Relaxed structures: NaLiNb2O6

In NaLiNb2O6, one Li atom in 4 was replaced by Mg or Hg. All runs used one cell of 40 atoms, in which the atoms and the lattice relaxed.

NaLiNb2O6 (R3), relaxed in LAK (VASP):
{"group": "R3", "cell": {"a": 5.369, "c": 14.166}, "sites": [["Li", "3a", 0, 0, 0.714], ["Na", "3a", 0, 0, 0.226], ["Nb", "3a", 0, 0, 0.0002], ["Nb", "3a", 0, 0, 0.4974], ["O", "9b", 0.0042, 0.6194, 0.7686], ["O", "9b", 0.0115, 0.4133, 0.2709]]}

Mg substituting for Li in NaLiNb2O6 (R3), 1 in 4, spin-polarized, relaxed in PBEsol (VASP):
{"group": "R3", "cell": {"a": 10.665, "c": 13.786}, "sites": [["Li", "9b", 0.0043, 0.5039, 0.7168], ["Mg", "3a", 0, 0, 0.7161], ["Na", "3a", 0, 0, 0.2397], ["Na", "9b", 0.1656, 0.8319, 0.5745], ["Nb", "3a", 0, 0, 0.0049], ["Nb", "3a", 0, 0, 0.5027], ["Nb", "9b", 0.0035, 0.5008, 0.0063], ["Nb", "9b", 0.1668, 0.8323, 0.8358], ["O", "9b", 0.0314, 0.1685, 0.4301], ["O", "9b", 0.0326, 0.6676, 0.4299], ["O", "9b", 0.045, 0.3743, 0.9322], ["O", "9b", 0.0468, 0.8757, 0.9339], ["O", "9b", 0.1226, 0.67, 0.9317], ["O", "9b", 0.1458, 0.479, 0.43], ["O", "9b", 0.1595, 0.1188, 0.6016], ["O", "9b", 0.1663, 0.0298, 0.0979]]}

Mg substituting for Li in NaLiNb2O6 (R3), 1 in 4, spin-polarized, relaxed in LAK (VASP):
{"group": "R3", "cell": {"a": 10.742, "c": 14.17}, "sites": [["Li", "9b", 0.0032, 0.5037, 0.7141], ["Mg", "3a", 0, 0, 0.7125], ["Na", "3a", 0, 0, 0.2263], ["Na", "9b", 0.0018, 0.5043, 0.2312], ["Nb", "3a", 0, 0, 0.0001], ["Nb", "3a", 0, 0, 0.5015], ["Nb", "9b", 0.0065, 0.5009, 0.0029], ["Nb", "9b", 0.1672, 0.3348, 0.8316], ["O", "9b", 0.0261, 0.6671, 0.4329], ["O", "9b", 0.0285, 0.1707, 0.4338], ["O", "9b", 0.0388, 0.3654, 0.9356], ["O", "9b", 0.04, 0.8678, 0.9373], ["O", "9b", 0.1301, 0.671, 0.9341], ["O", "9b", 0.1519, 0.4846, 0.4337], ["O", "9b", 0.1582, 0.1226, 0.6066], ["O", "9b", 0.1651, 0.0224, 0.1012]]}

Hg substituting for Li in NaLiNb2O6 (R3), 1 in 4, relaxed in PBEsol (VASP):
{"group": "R3", "cell": {"a": 10.817, "c": 13.759}, "sites": [["Hg", "3a", 0, 0, 0.7541], ["Li", "9b", 0.0013, 0.5001, 0.7135], ["Na", "3a", 0, 0, 0.2521], ["Na", "9b", 0.004, 0.5023, 0.2422], ["Nb", "3a", 0, 0, 0.5079], ["Nb", "3a", 0, 0, 0.999], ["Nb", "9b", 0.0063, 0.5009, 0.0054], ["Nb", "9b", 0.1713, 0.8266, 0.8339], ["O", "9b", 0.0048, 0.7066, 0.7595], ["O", "9b", 0.0409, 0.1663, 0.4278], ["O", "9b", 0.0467, 0.8767, 0.9313], ["O", "9b", 0.0509, 0.3769, 0.9344], ["O", "9b", 0.123, 0.6719, 0.9308], ["O", "9b", 0.1259, 0.4551, 0.4329], ["O", "9b", 0.1616, 0.0274, 0.0971], ["O", "9b", 0.1686, 0.1166, 0.5952]]}

Hg substituting for Li in NaLiNb2O6 (R3), 1 in 4, relaxed in LAK (VASP):
{"group": "R3", "cell": {"a": 10.926, "c": 14.11}, "sites": [["Hg", "3a", 0, 0, 0.7507], ["Li", "9b", 0.1661, 0.3334, 0.0459], ["Na", "3a", 0, 0, 0.2354], ["Na", "9b", 0.0027, 0.5005, 0.2321], ["Nb", "3a", 0, 0, 0.503], ["Nb", "3a", 0, 0, 0.9972], ["Nb", "9b", 0.0061, 0.5006, 0.0022], ["Nb", "9b", 0.1714, 0.826, 0.8326], ["O", "9b", 0.0039, 0.7009, 0.7634], ["O", "9b", 0.0348, 0.1669, 0.4312], ["O", "9b", 0.0409, 0.8708, 0.9332], ["O", "9b", 0.0452, 0.3708, 0.9371], ["O", "9b", 0.1268, 0.4557, 0.4359], ["O", "9b", 0.1313, 0.6735, 0.9344], ["O", "9b", 0.16, 0.0228, 0.1], ["O", "9b", 0.1685, 0.1237, 0.5985]]}
